Relaxed structures: TaSiC2

One point defect at a time was put into TaSiC2: Si vacancy; Ta-on-Si antisite; Si interstitial. The perfect cell has 32 atoms. Its lattice was held, and the atoms relaxed.

A neutral Si vacancy in TaSiC2 (P63mc), 32-atom cell, relaxed in PBEsol (GPAW):
{"group": "P3m1", "cell": {"a": 6.409, "c": 10.979}, "sites": [["C", "1a", 0, 0, 0.7456], ["C", "1b", "1/3", "2/3", 0.261], ["C", "1c", "2/3", "1/3", 0.4869], ["C", "1c", "2/3", "1/3", 0.9919], ["C", "3d", 0.1673, 0.3346, 0.4878], ["C", "3d", 0.1793, 0.3585, 0.9959], ["C", "3d", 0.3321, 0.1661, 0.2611], ["C", "3d", 0.5017, 0.0034, 0.7651], ["Si", "1b", "1/3", "2/3", 0.4355], ["Si", "3d", 0.0005, 0.5003, 0.944], ["Si", "3d", 0.3325, 0.1663, 0.4388], ["Ta", "1c", "2/3", "1/3", 0.1887], ["Ta", "1c", "2/3", "1/3", 0.6862], ["Ta", "3d", 0.1668, 0.3335, 0.1775], ["Ta", "3d", 0.1675, 0.3351, 0.6867]]}

A neutral Ta-on-Si antisite in TaSiC2 (P63mc), 32-atom cell, relaxed in PBEsol (GPAW):
{"group": "P3m1", "cell": {"a": 6.409, "c": 10.979}, "sites": [["C", "1a", 0, 0, 0.7573], ["C", "1b", "1/3", "2/3", 0.2606], ["C", "1c", "2/3", "1/3", 0.4885], ["C", "1c", "2/3", "1/3", 0.9884], ["C", "3d", 0.1671, 0.3342, 0.4859], ["C", "3d", 0.1794, 0.3587, 0.9896], ["C", "3d", 0.3353, 0.1676, 0.2653], ["C", "3d", 0.5012, 0.0023, 0.7635], ["Si", "1b", "1/3", "2/3", 0.4384], ["Si", "3d", 0.334, 0.167, 0.4419], ["Si", "3d", 0.5003, 0.0006, 0.9386], ["Ta", "1a", 0, 0, 0.9481], ["Ta", "1c", "2/3", "1/3", 0.1867], ["Ta", "1c", "2/3", "1/3", 0.6842], ["Ta", "3d", 0.1639, 0.3278, 0.184], ["Ta", "3d", 0.1691, 0.3382, 0.6832]]}

A neutral Si interstitial in TaSiC2 (P63mc), 32-atom cell, relaxed in PBEsol (GPAW):
{"group": "P3m1", "cell": {"a": 6.409, "c": 10.979}, "sites": [["C", "1a", 0, 0, 0.7595], ["C", "1b", "1/3", "2/3", 0.2785], ["C", "1c", "2/3", "1/3", 0.4984], ["C", "1c", "2/3", "1/3", 0.9807], ["C", "3d", 0.1634, 0.3269, 0.9724], ["C", "3d", 0.1679, 0.3357, 0.4994], ["C", "3d", 0.3216, 0.1608, 0.2675], ["C", "3d", 0.5004, 0.0007, 0.7653], ["Si", "1a", 0, 0, 0.3057], ["Si", "1a", 0, 0, 0.9315], ["Si", "1b", "1/3", "2/3", 0.4471], ["Si", "3d", 0.3395, 0.1698, 0.4515], ["Si", "3d", 0.5007, 0.0014, 0.9477], ["Ta", "1c", "2/3", "1/3", 0.181], ["Ta", "1c", "2/3", "1/3", 0.6932], ["Ta", "3d", 0.168, 0.3359, 0.6906], ["Ta", "3d", 0.1845, 0.3689, 0.1671]]}
